Crystal record: CaFePdGe2 (I-4m2)

CaFePdGe2 was modelled from CaCoPdGe2 (I-4m2) by replacing Co by Fe.

Our DFT code relaxed the cell in r2SCAN, with our DFT code's soft PAW datasets, plane waves to 500 eV, Gaussian smearing of 0.1 eV. A copy was also relaxed with the hybrid HSE06 (our DFT code) and PBEsol (our DFT code).

Computing times, on virtual CPUs of a shared AMD EPYC server
Method | k-points | One run
r2SCAN (our DFT code) | 10×10×10 | 2.3 min on 1 CPU
PBEsol (our DFT code) | 10×10×10 | 83 s on 1 CPU
r2SCAN (our DFT code, second run) | 10×10×10 | 76 s on 1 CPU
HSE06 (our DFT code) | 8×8×8 | 79 s on 8 CPUs
One run is the wall time to compute the 5-atom cell from scratch, at fixed geometry with those k-points, plus any analysis of its bands, orbitals and charges, which differs between methods.

r2SCAN tends to overstate a metal's moments. HSE06 tends to make a metal's bands too wide and its moments too large, so a GGA is often nearer to measurement. The density of states is a broadened average over interpolated bands, and can be 20% or more from the value at the Fermi level itself. Bulk CaFePdGe2 was computed with parallel spins. At its relaxed geometry under PBEsol, the lower of two antiparallel starts ends about 30 meV per magnetic atom lower, so the moment, gap and stability given are not the ground state's. That test may not hold for r2SCAN, which finds much larger moments.

The crystal is tetragonal (I-4m2). Its primitive cell in extended XYZ format, in Å:
5
Lattice="0 -4.1795 0 -4.1795 0 0 2.0897 -2.0897 -5.1981" pbc="T T T"
Ca 0 0 0
Fe 0 -2.09 -2.599
Ge -2.09 -2.09 -1.26
Ge 0 -4.179 -3.938
Pd -2.09 -4.179 -2.599

At 0 K, PBEsol finds it unstable against strain.

Property | Method and value
Formation energy (eV/atom) | r2SCAN gives −0.497, HSE06 gives −0.534, PBEsol gives −0.522
Spin moment per atom (μB) | r2SCAN gives 0.59, HSE06 gives 0.64, PBEsol gives 0.31
Volume per atom (Å³) | r2SCAN gives 18.16, HSE06 gives 18.52, PBEsol gives 17.34
Bulk modulus (GPa) | r2SCAN gives 92
Density of states at E_F (states/eV per atom) | r2SCAN gives 0.57, HSE06 gives 0.32, PBEsol gives 0.78
Shear modulus (GPa) | r2SCAN gives 41

It has no band gap in r2SCAN. It has none in HSE06 either. Local-orbital PBEsol in the program CP2K has no result, as it failed a test of convergence.